Orthorhombic Zr3TiPd2 from first principles

This crystal was modelled from Zr2Au (C2/m) by replacing Au by Pd, then replacing 25% of the Zr by Ti in an ordered pattern.

We optimised the atoms and lattice with plane-wave r2SCAN in our DFT code, keeping the symmetry. For comparison we relaxed it with the hybrid HSE06 (our DFT code), PBEsol (our DFT code) and the machine-learned potential PET-OMat-S.

Computing times, on virtual CPUs of a shared AMD EPYC server
Method | k-points | One run
r2SCAN (our DFT code) | 8×8×8 | 90 s on 1 CPU
PBEsol (our DFT code) | 8×8×8 | 63 s on 1 CPU
LAK (VASP) | 8×8×8 | not given
TM (VASP) | 8×8×8 | not given
HSE06 (our DFT code) | 7×7×7 | 67 s on 6 CPUs
PET-OMat-S | n/a | under 1 s on 1 CPU
One run is the wall time to compute the 6-atom cell from scratch, at fixed geometry with those k-points, plus any analysis of its bands, orbitals and charges, which differs between methods.

HSE06 tends to make a metal's bands too wide and its moments too large, so a GGA is often nearer to measurement. The density of states is a broadened average over interpolated bands, and can be 20% or more from the value at the Fermi level itself.

{"space_group": "Amm2 (No. 38)", "abc_angstrom": [4.639, 4.636, 10.625], "angles": [90, 90, 90], "sites": [["Ti", "2a", 0, 0, 0.842], ["Zr", "2b", 0.5, 0, 0.347], ["Zr", "2b", 0.5, 0, 0.6619], ["Zr", "2a", 0, 0, 0.1589], ["Pd", "2a", 0, 0, 0.4933], ["Pd", "2b", 0.5, 0, 0.9967]]}

Property | r2SCAN | HSE06 | PBEsol | PET-OMat-S
Formation energy (eV/atom) | −0.468 | −0.523 | −0.463 | −0.456
Volume per atom (Å³) | 19.04 | 18.98 | 18.49 | 19.21
Bulk modulus (GPa) | n/a | 133 | 138 | 118
Density of states within 0.4 eV of E_F (states/eV per atom) | 0.70 | 0.55 | 0.75 | n/a
Shear modulus (GPa) | n/a | 51 | 51 | 39
Debye temperature from elasticity (K) | n/a | 322 | 320 | 280

It has no band gap in r2SCAN, and the states at the Fermi level are mainly Zr d and Ti d. It has none in HSE06 either.

At 0 K, r2SCAN finds no imaginary vibration at the zone centre. Its r2SCAN energy of mixing from Zr2Pd and Ti2Pd in the I4/mmm structure is +27 meV/atom.